Hexagonal La2Ni4Zn3Ge3 from first principles

La2Ni4Zn3Ge3 was built from La2Pd4Zn3Ge3 (P6/mmm; itself made from LaPd2Ga3 by substitution) by replacing Pd by Ni.

How was it computed?
VASP relaxed the cell in PBEsol, with PBE PAW potentials (Ni, Zn, Ge_d, La), a 500 eV cutoff, Gaussian smearing of 0.1 eV. A copy was also relaxed with the machine-learned potential PET-OMat-S.

Computing times, on virtual CPUs of a shared server
Method | k-points | One run
PBEsol (VASP) | 7×7×4 | not given
r2SCAN (GPAW) | 7×7×4 | 48 min on 8 CPUs
PET-OMat-S | n/a | under 1 s on 1 CPU
One run is the wall time to compute the 12-atom cell from scratch, at fixed geometry with those k-points, plus any analysis of its bands, orbitals and charges, which differs between methods.

The density of states is a broadened average over interpolated bands, and can be 20% or more from the value at the Fermi level itself. The properties listed below are for a state with no moment on Ni.

Where are the atoms?
data_La2Ni4Zn3Ge3
_symmetry_space_group_name_H-M 'P6/mmm'
_symmetry_Int_Tables_number 191
_cell_length_a 5.282
_cell_length_b 5.282
_cell_length_c 7.958
_cell_angle_alpha 90
_cell_angle_beta 90
_cell_angle_gamma 120
loop_
_atom_site_label
_atom_site_fract_x
_atom_site_fract_y
_atom_site_fract_z
Zn1 0 0.5 0.5
Ge1 0 0.5 0
Ni1 0.3333 0.6667 0.2479
La1 0 0 0.2369

What does the calculation predict?
Property | Method and value
Formation energy (eV/atom) | PBEsol gives −0.453, PET-OMat-S gives −0.432
Volume per atom (Å³) | PBEsol gives 16.03, PET-OMat-S gives 16.73
Bulk modulus (GPa) | PET-OMat-S gives 95
Density of states within 0.4 eV of E_F (states/eV per atom) | PBEsol gives 0.54

It has no band gap in PBEsol.

What is known of its stability?
At 0 K, PET-OMat-S finds no imaginary vibration in a supercell of 48 atoms.